Relaxed structures: SnGe5

In SnGe5, one Ge atom in 40 (site 4 of 5) was replaced by P, As or Bi. All runs used one cell of 48 atoms, in which the atoms and the lattice relaxed.

SnGe5 (P63mc), relaxed in r2SCAN+rVV10:
{"group": "P6_3mc", "cell": {"a": 4.098, "c": 20.283}, "sites": [["Ge", "2b", "1/3", "2/3", 0.1906], ["Ge", "2b", "1/3", "2/3", 0.3125], ["Ge", "2b", "1/3", "2/3", 0.6522], ["Ge", "2b", "1/3", "2/3", 0.851], ["Ge", "2b", "1/3", "2/3", 0.9719], ["Sn", "2b", "1/3", "2/3", 0.5218]]}

P substituting for Ge (site 4 of 5) in SnGe5 (P63mc), 1 in 40, spin-polarized, relaxed in r2SCAN:
{"group": "P3m1", "cell": {"a": 8.234, "c": 20.289}, "sites": [["Ge", "1a", 0, 0, 0.1522], ["Ge", "1a", 0, 0, 0.468], ["Ge", "1a", 0, 0, 0.6909], ["Ge", "1a", 0, 0, 0.8129], ["Ge", "1b", "1/3", "2/3", 0.1907], ["Ge", "1b", "1/3", "2/3", 0.3124], ["Ge", "1b", "1/3", "2/3", 0.6529], ["Ge", "1b", "1/3", "2/3", 0.8503], ["Ge", "1b", "1/3", "2/3", 0.972], ["Ge", "3d", 0.0015, 0.5008, 0.4728], ["Ge", "3d", 0.0024, 0.5012, 0.3521], ["Ge", "3d", 0.3314, 0.1657, 0.6513], ["Ge", "3d", 0.3321, 0.166, 0.1912], ["Ge", "3d", 0.3333, 0.1667, 0.3134], ["Ge", "3d", 0.3337, 0.1668, 0.8509], ["Ge", "3d", 0.3339, 0.1669, 0.9723], ["Ge", "3d", 0.5001, 0.0002, 0.1531], ["Ge", "3d", 0.5003, 0.0006, 0.8121], ["Ge", "3d", 0.5004, 0.0008, 0.6898], ["P", "1a", 0, 0, 0.3499], ["Sn", "1a", 0, 0, 0.0214], ["Sn", "1b", "1/3", "2/3", 0.5227], ["Sn", "3d", 0.0002, 0.5001, 0.0221], ["Sn", "3d", 0.3323, 0.1662, 0.5201]]}

P substituting for Ge (site 4 of 5) in SnGe5 (P63mc), 1 in 40, spin-polarized, relaxed in PBEsol:
{"group": "P3m1", "cell": {"a": 8.222, "c": 20.253}, "sites": [["Ge", "1a", 0, 0, 0.1521], ["Ge", "1a", 0, 0, 0.4676], ["Ge", "1a", 0, 0, 0.6911], ["Ge", "1a", 0, 0, 0.8132], ["Ge", "1b", "1/3", "2/3", 0.1905], ["Ge", "1b", "1/3", "2/3", 0.3124], ["Ge", "1b", "1/3", "2/3", 0.6532], ["Ge", "1b", "1/3", "2/3", 0.8499], ["Ge", "1b", "1/3", "2/3", 0.9718], ["Ge", "3d", 0, 0.5, 0.1533], ["Ge", "3d", 0.0014, 0.5007, 0.4729], ["Ge", "3d", 0.0027, 0.5014, 0.352], ["Ge", "3d", 0.331, 0.1655, 0.6515], ["Ge", "3d", 0.332, 0.166, 0.191], ["Ge", "3d", 0.3332, 0.1666, 0.3133], ["Ge", "3d", 0.3339, 0.1669, 0.8507], ["Ge", "3d", 0.3342, 0.1671, 0.9723], ["Ge", "3d", 0.5004, 0.0008, 0.8121], ["Ge", "3d", 0.5005, 0.0011, 0.6896], ["P", "1a", 0, 0, 0.3494], ["Sn", "1a", 0, 0, 0.0213], ["Sn", "1b", "1/3", "2/3", 0.523], ["Sn", "3d", 0.0004, 0.5002, 0.0224], ["Sn", "3d", 0.3319, 0.1659, 0.5203]]}

P substituting for Ge (site 4 of 5) in SnGe5 (P63mc), 1 in 40, spin-polarized, relaxed in r2SCAN+rVV10:
{"group": "P3m1", "cell": {"a": 8.199, "c": 20.219}, "sites": [["Ge", "1a", 0, 0, 0.1522], ["Ge", "1a", 0, 0, 0.4679], ["Ge", "1a", 0, 0, 0.691], ["Ge", "1a", 0, 0, 0.813], ["Ge", "1b", "1/3", "2/3", 0.1906], ["Ge", "1b", "1/3", "2/3", 0.3122], ["Ge", "1b", "1/3", "2/3", 0.6531], ["Ge", "1b", "1/3", "2/3", 0.8502], ["Ge", "1b", "1/3", "2/3", 0.9718], ["Ge", "3d", 0.0016, 0.5008, 0.4728], ["Ge", "3d", 0.0027, 0.5014, 0.3521], ["Ge", "3d", 0.3313, 0.1656, 0.6514], ["Ge", "3d", 0.332, 0.166, 0.1912], ["Ge", "3d", 0.3333, 0.1666, 0.3133], ["Ge", "3d", 0.3337, 0.1669, 0.8509], ["Ge", "3d", 0.334, 0.167, 0.9722], ["Ge", "3d", 0.5001, 0.0002, 0.1532], ["Ge", "3d", 0.5003, 0.0006, 0.8121], ["Ge", "3d", 0.5005, 0.0009, 0.6898], ["P", "1a", 0, 0, 0.3497], ["Sn", "1a", 0, 0, 0.0215], ["Sn", "1b", "1/3", "2/3", 0.523], ["Sn", "3d", 0.0002, 0.5001, 0.0222], ["Sn", "3d", 0.3322, 0.1661, 0.5203]]}

As substituting for Ge (site 4 of 5) in SnGe5 (P63mc), 1 in 40, spin-polarized, relaxed in r2SCAN:
{"group": "P3m1", "cell": {"a": 8.248, "c": 20.333}, "sites": [["As", "1a", 0, 0, 0.3501], ["Ge", "1a", 0, 0, 0.1526], ["Ge", "1a", 0, 0, 0.4729], ["Ge", "1a", 0, 0, 0.6908], ["Ge", "1a", 0, 0, 0.8128], ["Ge", "1b", "1/3", "2/3", 0.1899], ["Ge", "1b", "1/3", "2/3", 0.3118], ["Ge", "1b", "1/3", "2/3", 0.6529], ["Ge", "1b", "1/3", "2/3", 0.8505], ["Ge", "1b", "1/3", "2/3", 0.9718], ["Ge", "3d", 0.0006, 0.5003, 0.1521], ["Ge", "3d", 0.0012, 0.5006, 0.4728], ["Ge", "3d", 0.0026, 0.5013, 0.3521], ["Ge", "3d", 0.3326, 0.1663, 0.6522], ["Ge", "3d", 0.3332, 0.1666, 0.9722], ["Ge", "3d", 0.3333, 0.1667, 0.8509], ["Ge", "3d", 0.334, 0.167, 0.1901], ["Ge", "3d", 0.3433, 0.1717, 0.3117], ["Ge", "3d", 0.5002, 0.0004, 0.6905], ["Ge", "3d", 0.5002, 0.0005, 0.8125], ["Sn", "1a", 0, 0, 0.0217], ["Sn", "1b", "1/3", "2/3", 0.5226], ["Sn", "3d", 0.0002, 0.5001, 0.0214], ["Sn", "3d", 0.3347, 0.1674, 0.5214]]}

As substituting for Ge (site 4 of 5) in SnGe5 (P63mc), 1 in 40, spin-polarized, relaxed in PBEsol:
{"group": "P3m1", "cell": {"a": 8.235, "c": 20.293}, "sites": [["As", "1a", 0, 0, 0.3496], ["Ge", "1a", 0, 0, 0.1528], ["Ge", "1a", 0, 0, 0.4726], ["Ge", "1a", 0, 0, 0.6908], ["Ge", "1a", 0, 0, 0.8128], ["Ge", "1b", "1/3", "2/3", 0.1897], ["Ge", "1b", "1/3", "2/3", 0.3117], ["Ge", "1b", "1/3", "2/3", 0.6533], ["Ge", "1b", "1/3", "2/3", 0.8501], ["Ge", "1b", "1/3", "2/3", 0.9717], ["Ge", "3d", 0.0005, 0.5003, 0.1522], ["Ge", "3d", 0.0014, 0.5007, 0.4729], ["Ge", "3d", 0.003, 0.5015, 0.352], ["Ge", "3d", 0.3325, 0.1662, 0.6523], ["Ge", "3d", 0.3332, 0.1666, 0.9721], ["Ge", "3d", 0.3333, 0.1666, 0.8507], ["Ge", "3d", 0.334, 0.167, 0.1899], ["Ge", "3d", 0.3433, 0.1717, 0.3117], ["Ge", "3d", 0.5003, 0.0006, 0.6904], ["Ge", "3d", 0.5003, 0.0007, 0.8125], ["Sn", "1a", 0, 0, 0.022], ["Sn", "1b", "1/3", "2/3", 0.5231], ["Sn", "3d", 0.0002, 0.5001, 0.0216], ["Sn", "3d", 0.3345, 0.1673, 0.5215]]}

As substituting for Ge (site 4 of 5) in SnGe5 (P63mc), 1 in 40, spin-polarized, relaxed in r2SCAN+rVV10:
{"group": "P3m1", "cell": {"a": 8.213, "c": 20.26}, "sites": [["As", "1a", 0, 0, 0.3499], ["Ge", "1a", 0, 0, 0.1527], ["Ge", "1a", 0, 0, 0.4727], ["Ge", "1a", 0, 0, 0.6908], ["Ge", "1a", 0, 0, 0.8127], ["Ge", "1b", "1/3", "2/3", 0.1899], ["Ge", "1b", "1/3", "2/3", 0.3118], ["Ge", "1b", "1/3", "2/3", 0.6531], ["Ge", "1b", "1/3", "2/3", 0.8504], ["Ge", "1b", "1/3", "2/3", 0.9716], ["Ge", "3d", 0.0005, 0.5003, 0.1521], ["Ge", "3d", 0.0012, 0.5006, 0.4728], ["Ge", "3d", 0.0028, 0.5014, 0.352], ["Ge", "3d", 0.3325, 0.1663, 0.6523], ["Ge", "3d", 0.3332, 0.1666, 0.9721], ["Ge", "3d", 0.3333, 0.1667, 0.8509], ["Ge", "3d", 0.334, 0.167, 0.1901], ["Ge", "3d", 0.3433, 0.1717, 0.3117], ["Ge", "3d", 0.5002, 0.0004, 0.6905], ["Ge", "3d", 0.5003, 0.0005, 0.8125], ["Sn", "1a", 0, 0, 0.0219], ["Sn", "1b", "1/3", "2/3", 0.5228], ["Sn", "3d", 0.0002, 0.5001, 0.0215], ["Sn", "3d", 0.3346, 0.1673, 0.5215]]}

Bi substituting for Ge (site 4 of 5) in SnGe5 (P63mc), 1 in 40, spin-polarized, relaxed in r2SCAN:
{"group": "P3m1", "cell": {"a": 8.289, "c": 20.413}, "sites": [["Bi", "1a", 0, 0, 0.3521], ["Ge", "1a", 0, 0, 0.1524], ["Ge", "1a", 0, 0, 0.4854], ["Ge", "1a", 0, 0, 0.6904], ["Ge", "1a", 0, 0, 0.8125], ["Ge", "1b", "1/3", "2/3", 0.1884], ["Ge", "1b", "1/3", "2/3", 0.3107], ["Ge", "1b", "1/3", "2/3", 0.6535], ["Ge", "1b", "1/3", "2/3", 0.8508], ["Ge", "1b", "1/3", "2/3", 0.9715], ["Ge", "3d", 0.0002, 0.5001, 0.692], ["Ge", "3d", 0.0014, 0.5007, 0.4728], ["Ge", "3d", 0.0015, 0.5007, 0.1495], ["Ge", "3d", 0.0022, 0.5011, 0.3517], ["Ge", "3d", 0.3322, 0.1661, 0.9724], ["Ge", "3d", 0.3325, 0.1662, 0.8512], ["Ge", "3d", 0.3353, 0.1677, 0.6541], ["Ge", "3d", 0.337, 0.1685, 0.1873], ["Ge", "3d", 0.3613, 0.1807, 0.3084], ["Ge", "3d", 0.5001, 0.0001, 0.8137], ["Sn", "1a", 0, 0, 0.0212], ["Sn", "1b", "1/3", "2/3", 0.5226], ["Sn", "3d", 0.0005, 0.5003, 0.0193], ["Sn", "3d", 0.3411, 0.1706, 0.5238]]}

Bi substituting for Ge (site 4 of 5) in SnGe5 (P63mc), 1 in 40, spin-polarized, relaxed in PBEsol:
{"group": "P3m1", "cell": {"a": 8.269, "c": 20.39}, "sites": [["Bi", "1a", 0, 0, 0.3511], ["Ge", "1a", 0, 0, 0.1536], ["Ge", "1a", 0, 0, 0.4847], ["Ge", "1a", 0, 0, 0.6899], ["Ge", "1a", 0, 0, 0.8118], ["Ge", "1b", "1/3", "2/3", 0.1882], ["Ge", "1b", "1/3", "2/3", 0.3102], ["Ge", "1b", "1/3", "2/3", 0.6539], ["Ge", "1b", "1/3", "2/3", 0.8507], ["Ge", "1b", "1/3", "2/3", 0.9715], ["Ge", "3d", 0.0003, 0.5001, 0.692], ["Ge", "3d", 0.0012, 0.5006, 0.1499], ["Ge", "3d", 0.0018, 0.5009, 0.4726], ["Ge", "3d", 0.0033, 0.5017, 0.3515], ["Ge", "3d", 0.3313, 0.1656, 0.9717], ["Ge", "3d", 0.3321, 0.1661, 0.8507], ["Ge", "3d", 0.3356, 0.1678, 0.6542], ["Ge", "3d", 0.3374, 0.1687, 0.1876], ["Ge", "3d", 0.3631, 0.1815, 0.3083], ["Ge", "3d", 0.5001, 0.0003, 0.8136], ["Sn", "1a", 0, 0, 0.0229], ["Sn", "1b", "1/3", "2/3", 0.5234], ["Sn", "3d", 0.3412, 0.1706, 0.5241], ["Sn", "3d", 0.5001, 0.0002, 0.02]]}

Bi substituting for Ge (site 4 of 5) in SnGe5 (P63mc), 1 in 40, spin-polarized, relaxed in r2SCAN+rVV10:
{"group": "P3m1", "cell": {"a": 8.25, "c": 20.348}, "sites": [["Bi", "1a", 0, 0, 0.3518], ["Ge", "1a", 0, 0, 0.153], ["Ge", "1a", 0, 0, 0.485], ["Ge", "1a", 0, 0, 0.6902], ["Ge", "1a", 0, 0, 0.8122], ["Ge", "1b", "1/3", "2/3", 0.1886], ["Ge", "1b", "1/3", "2/3", 0.3106], ["Ge", "1b", "1/3", "2/3", 0.6535], ["Ge", "1b", "1/3", "2/3", 0.8508], ["Ge", "1b", "1/3", "2/3", 0.9713], ["Ge", "3d", 0.0003, 0.5002, 0.692], ["Ge", "3d", 0.0014, 0.5007, 0.4725], ["Ge", "3d", 0.0014, 0.5007, 0.1497], ["Ge", "3d", 0.0025, 0.5012, 0.3516], ["Ge", "3d", 0.3319, 0.1659, 0.9719], ["Ge", "3d", 0.3324, 0.1662, 0.851], ["Ge", "3d", 0.3355, 0.1677, 0.6541], ["Ge", "3d", 0.3372, 0.1686, 0.1876], ["Ge", "3d", 0.3619, 0.181, 0.3083], ["Ge", "3d", 0.5, 0.0001, 0.8136], ["Sn", "1a", 0, 0, 0.0221], ["Sn", "1b", "1/3", "2/3", 0.5228], ["Sn", "3d", 0.0003, 0.5001, 0.0198], ["Sn", "3d", 0.3412, 0.1706, 0.524]]}
